Crystal record: K2NiSe2O6 (R-3m)

The starting structure is that of K2MnSe2O6 (R-3m), with Mn replaced by Ni.

VASP relaxed the atoms and the lattice in PBE+U, with PBE PAW potentials (O, K_sv, Ni_pv, Se), a 520 eV cutoff, Gaussian smearing of 0.05 eV, U = 6.2 eV on Ni d and 4×4×3 k-points along the computed cell's own vectors. r2SCAN was run once at that geometry, with no U, from the same starting spins. The spins are collinear and spin–orbit coupling is left out, so no moment has an orbital part. An atom's moment is the part within a sphere round it, so the atoms' moments needn't add up to the cell's. In a test, such moments on V to Ni lay typically 0.2 to 0.4 μB from measured ordered moments. In a test, a search of spin orders like the one below ended with antiparallel spins for three in four known antiferromagnets, and with parallel ones for seven in eight ferromagnets.

Computing times, on virtual CPUs of a shared Intel Xeon server
Method | k-points | Work | Runs | Total CPU time
PBE+U (VASP) | 4×4×3 | 1 cell of 22 atoms, relaxed | 7 | 2 h
r2SCAN (VASP) | 4×4×3 | 1 cell of 22 atoms, fixed geometry | 1 | 52 min
A total includes any relaxation, mostly from another method's geometry, and further runs for band edges, spin states, other properties or references, whose cells and meshes can differ.

The PBE+U formation energy is against the pure elements, each relaxed by the same method but with no U on Ni. It includes the fitted corrections of Wang et al. (2021) that the Materials Project uses: −0.687 eV for each O and −2.541 eV for each Ni. In a test on known compounds, such values lay typically 0.05 eV per atom from measured enthalpies, and over 0.18 in one case of ten. It doesn't show whether the crystal is stable against other compounds.

Net spin moment of the 22-atom cell: PBE+U gives 0.00 μB, r2SCAN gives 0.00 μB
Formation energy: PBE+U gives −1.610 eV/atom
Volume: PBE+U gives 15.34 Å³ per atom

In PBE+U the state given has antiparallel spins that cancel, and a gap at the computed k-points. Its spins started with sizes of 3 μB on Ni. The cell was doubled to hold this order. The crystal was first relaxed from a start with parallel spins, and two other patterns of signs were then tried at that geometry. The lower lay 5 meV per atom of Ni below the first state, so it was relaxed in its turn and is the one given. The first had parallel spins, with a net moment of 4.00 μB for this cell. So small a difference leaves the true order open. The relaxation kept the symmetry of the atoms and their starting spins. Any distortions of under 0.02 Å were then averaged out.

The crystal is trigonal (R-3m). Its 22-atom cell in extended XYZ format, in Å:
22
Lattice="-5.5739 0 0 0 -3.2181 6.2706 0 6.4362 6.2706" pbc="T T T"
O -4.215 2.434 4.899
O 0 4.787 4.899
O -1.358 2.434 4.899
O -4.145 5.611 7.642
O -1.428 5.611 7.642
O -2.787 3.259 7.642
O -1.428 -2.393 4.899
O -2.787 -0.04 4.899
O -4.145 -2.393 4.899
O -1.358 0.784 7.642
O -4.215 0.784 7.642
O 0 -1.569 7.642
K -2.787 1.609 9.927
K 0 3.218 8.884
K 0 0 3.657
K -2.787 1.609 2.614
Ni 0 0 0
Ni -2.787 1.609 6.271
Se 0 3.218 5.631
Se -2.787 4.827 6.91
Se -2.787 -1.609 5.631
Se 0 0 6.91

Spin moments in μB, in the same order of atoms:
PBE+U: −0.02 0.02 −0.02 0.02 0.02 −0.02 0.02 −0.02 0.02 −0.02 −0.02 0.02 0.00 0.00 0.00 0.00 1.80 −1.80 0.00 0.00 0.00 0.00
r2SCAN: −0.04 0.03 −0.04 0.04 0.04 −0.03 0.04 −0.03 0.04 −0.04 −0.04 0.03 0.00 0.00 0.00 0.00 1.69 −1.69 0.00 0.00 0.00 0.00

The measured lattice constant a is 5.4873 Å (quoted by Zhang et al., 2026), while PBE+U gives 5.574 Å. The measured lattice constant c is 18.4717 Å (quoted by Zhang et al., 2026), while PBE+U gives 18.812 Å.